Relaxed structures: PbS

Hydrostatic pressure was applied to PbS. The atoms and the lattice relaxed at each pressure.

PbS (P21/m), relaxed in optB86b-vdW (VASP):
{"group": "P2_1/m", "cell": {"a": 5.877, "b": 4.004, "c": 9.926, "beta": 94.82}, "sites": [["Pb", "2e", 0.2317, 0.75, 0.3979], ["Pb", "2e", 0.244, 0.25, 0.8894], ["S", "2e", 0.0678, 0.25, 0.1593], ["S", "2e", 0.2602, 0.25, 0.5949]]}

PbS (P21/m), relaxed in HSE06 (our DFT code):
{"group": "P2_1/m", "cell": {"a": 5.969, "b": 4.024, "c": 10.191, "beta": 90.22}, "sites": [["Pb", "2e", 0.2165, 0.75, 0.1225], ["Pb", "2e", 0.2382, 0.25, 0.6014], ["S", "2e", 0.0782, 0.75, 0.8473], ["S", "2e", 0.2426, 0.75, 0.4187]]}

PbS (P21/m), relaxed in LDA (CP2K):
{"group": "P2_1/m", "cell": {"a": 5.756, "b": 3.94, "c": 9.546, "beta": 93.59}, "sites": [["Pb", "2e", 0.2334, 0.75, 0.3957], ["Pb", "2e", 0.2531, 0.25, 0.8966], ["S", "2e", 0.0493, 0.25, 0.1584], ["S", "2e", 0.2561, 0.25, 0.5897]]}

PbS (P21/m), at 1.5 GPa, relaxed in r2SCAN (our DFT code):
{"group": "P2_1/m", "cell": {"a": 5.831, "b": 3.966, "c": 9.881, "beta": 91.47}, "sites": [["Pb", "2e", 0.2389, 0.75, 0.3928], ["Pb", "2e", 0.2432, 0.25, 0.8841], ["S", "2e", 0.0631, 0.25, 0.1551], ["S", "2e", 0.249, 0.25, 0.5854]]}

PbS (P21/m), at 1.5 GPa, relaxed in PBEsol (our DFT code):
{"group": "P2_1/m", "cell": {"a": 5.764, "b": 3.953, "c": 9.595, "beta": 94.76}, "sites": [["Pb", "2e", 0.2317, 0.75, 0.3935], ["Pb", "2e", 0.2569, 0.25, 0.8948], ["S", "2e", 0.0542, 0.25, 0.159], ["S", "2e", 0.2596, 0.25, 0.5938]]}

PbS (P21/m), at 1.5 GPa, relaxed in optB86b-vdW (VASP):
{"group": "P2_1/m", "cell": {"a": 5.788, "b": 3.95, "c": 9.76, "beta": 95.32}, "sites": [["Pb", "2e", 0.2312, 0.75, 0.3944], ["Pb", "2e", 0.2567, 0.25, 0.8927], ["S", "2e", 0.0632, 0.25, 0.1589], ["S", "2e", 0.2623, 0.25, 0.5968]]}

PbS (P21/m), at 1.5 GPa, relaxed in HSE06 (our DFT code):
{"group": "P2_1/m", "cell": {"a": 5.848, "b": 3.974, "c": 9.876, "beta": 91.9}, "sites": [["Pb", "2e", 0.2365, 0.75, 0.3951], ["Pb", "2e", 0.2392, 0.25, 0.885], ["S", "2e", 0.0629, 0.25, 0.1555], ["S", "2e", 0.2499, 0.25, 0.5863]]}

PbS (P21/m), at 1.5 GPa, relaxed in LDA (CP2K):
{"group": "P2_1/m", "cell": {"a": 5.669, "b": 3.904, "c": 9.373, "beta": 93.15}, "sites": [["Pb", "2e", 0.2354, 0.75, 0.3907], ["Pb", "2e", 0.2632, 0.25, 0.8981], ["S", "2e", 0.0448, 0.25, 0.1583], ["S", "2e", 0.2553, 0.25, 0.5885]]}

PbS (P21/m), at 3 GPa, relaxed in r2SCAN (our DFT code):
{"group": "P2_1/m", "cell": {"a": 5.749, "b": 3.925, "c": 9.7, "beta": 91.63}, "sites": [["Pb", "2e", 0.2394, 0.75, 0.3887], ["Pb", "2e", 0.2552, 0.25, 0.8866], ["S", "2e", 0.0569, 0.25, 0.1552], ["S", "2e", 0.2498, 0.25, 0.5858]]}

PbS (P21/m), at 3 GPa, relaxed in PBEsol (our DFT code):
{"group": "P2_1/m", "cell": {"a": 5.68, "b": 3.91, "c": 9.444, "beta": 93.52}, "sites": [["Pb", "2e", 0.235, 0.75, 0.3872], ["Pb", "2e", 0.2668, 0.25, 0.894], ["S", "2e", 0.05, 0.25, 0.1578], ["S", "2e", 0.256, 0.25, 0.5904]]}

PbS (P21/m), at 3 GPa, relaxed in optB86b-vdW (VASP):
{"group": "P2_1/m", "cell": {"a": 5.712, "b": 3.901, "c": 9.628, "beta": 94.41}, "sites": [["Pb", "2e", 0.2337, 0.75, 0.3891], ["Pb", "2e", 0.2661, 0.25, 0.8922], ["S", "2e", 0.0599, 0.25, 0.1576], ["S", "2e", 0.259, 0.25, 0.5945]]}

PbS (P21/m), at 3 GPa, relaxed in HSE06 (our DFT code):
{"group": "P2_1/m", "cell": {"a": 5.76, "b": 3.932, "c": 9.682, "beta": 92.22}, "sites": [["Pb", "2e", 0.2369, 0.75, 0.3909], ["Pb", "2e", 0.2525, 0.25, 0.888], ["S", "2e", 0.0557, 0.25, 0.1557], ["S", "2e", 0.2514, 0.25, 0.5872]]}

PbS (P21/m), at 3 GPa, relaxed in LDA (CP2K):
{"group": "P2_1/m", "cell": {"a": 5.599, "b": 3.872, "c": 9.237, "beta": 92.32}, "sites": [["Pb", "2e", 0.2381, 0.75, 0.3858], ["Pb", "2e", 0.2708, 0.25, 0.8982], ["S", "2e", 0.0413, 0.25, 0.1581], ["S", "2e", 0.2531, 0.25, 0.5863]]}

PbS (P21/m), at 6 GPa, relaxed in r2SCAN (our DFT code):
{"group": "P2_1/m", "cell": {"a": 5.624, "b": 3.855, "c": 9.447, "beta": 90.95}, "sites": [["Pb", "2e", 0.2421, 0.75, 0.3813], ["Pb", "2e", 0.2709, 0.25, 0.8883], ["S", "2e", 0.0501, 0.25, 0.1547], ["S", "2e", 0.2482, 0.25, 0.5844]]}

PbS (P21/m), at 6 GPa, relaxed in PBEsol (our DFT code):
{"group": "P2_1/m", "cell": {"a": 5.556, "b": 3.84, "c": 9.213, "beta": 91.5}, "sites": [["Pb", "2e", 0.241, 0.75, 0.3777], ["Pb", "2e", 0.2808, 0.25, 0.8929], ["S", "2e", 0.044, 0.25, 0.1566], ["S", "2e", 0.2502, 0.25, 0.5852]]}

PbS (P21/m), at 6 GPa, relaxed in optB86b-vdW (VASP):
{"group": "P2_1/m", "cell": {"a": 5.588, "b": 3.828, "c": 9.39, "beta": 91.86}, "sites": [["Pb", "2e", 0.2407, 0.75, 0.3785], ["Pb", "2e", 0.2809, 0.25, 0.8902], ["S", "2e", 0.0527, 0.25, 0.1553], ["S", "2e", 0.251, 0.25, 0.5877]]}

PbS (P21/m), at 6 GPa, relaxed in HSE06 (our DFT code):
{"group": "P2_1/m", "cell": {"a": 5.626, "b": 3.861, "c": 9.413, "beta": 91.22}, "sites": [["Pb", "2e", 0.2404, 0.75, 0.3826], ["Pb", "2e", 0.2692, 0.25, 0.8893], ["S", "2e", 0.0479, 0.25, 0.155], ["S", "2e", 0.2489, 0.25, 0.5848]]}

PbS (P21/m), at 6 GPa, relaxed in LDA (CP2K):
{"group": "P2_1/m", "cell": {"a": 5.491, "b": 3.812, "c": 9.036, "beta": 91.07}, "sites": [["Pb", "2e", 0.2426, 0.75, 0.3786], ["Pb", "2e", 0.2816, 0.25, 0.8983], ["S", "2e", 0.0372, 0.25, 0.1581], ["S", "2e", 0.2498, 0.25, 0.5832]]}
